Cr2MoSi (Ama2)

This crystal was derived from Cr3Si (Pm-3n) by replacing 33.3% of the Cr by Mo in an ordered pattern.

Method
We optimised the atoms and lattice with plane-wave PBE in VASP, keeping the symmetry. For comparison we relaxed it with the machine-learned potential MACE-MPA-0.

Computing times, on virtual CPUs of a shared server
Method | k-points | One run
PBE (VASP) | 8×8×8 | 3.3 min on 2 CPUs
r2SCAN (VASP) | 8×8×8 | 6.5 min on 2 CPUs
MACE-MPA-0 | n/a | under 1 s on 1 CPU
One run is the wall time to compute the 8-atom cell from scratch, at fixed geometry with those k-points, plus any analysis of its bands, orbitals and charges, which differs between methods.

The density of states is a broadened average over interpolated bands, and can be 20% or more from the value at the Fermi level itself. The properties listed below are for a state with no moment on Cr.

Properties
Property | Method and value
Formation energy (eV/atom) | PBE gives −0.283, MACE-MPA-0 gives −0.251
Volume per atom (Å³) | PBE gives 12.67, MACE-MPA-0 gives 12.60
Bulk modulus (GPa) | MACE-MPA-0 gives 241
Density of states within 0.4 eV of E_F (states/eV per atom) | PBE gives 0.69

It has no band gap in PBE, and the states at the Fermi level are mainly Cr d.

Stability
At 0 K, MACE-MPA-0 finds no imaginary vibration in a supercell of 64 atoms. Its PBE energy of mixing from Cr3Si and Mo3Si in the Pm-3n structure is +50 meV/atom.

Structure
The crystal is orthorhombic (Ama2). Its primitive cell in JSON:
{"lattice_angstrom": [[4.627, 0.0, 0.0], [0.0, 4.6807, -0.0016], [0.0, -0.0016, 4.6807]], "species": ["Si", "Si", "Mo", "Mo", "Cr", "Cr", "Cr", "Cr"], "fractional": [[0.5, 0.5106, 0.5092], [0.0, 0.9908, 0.9894], [0.0, 0.4997, 0.2533], [0.5, 0.2467, 0.0003], [0.0, 0.4988, 0.749], [0.5, 0.751, 0.0012], [0.75, 0.0012, 0.4988], [0.25, 0.0012, 0.4988]]}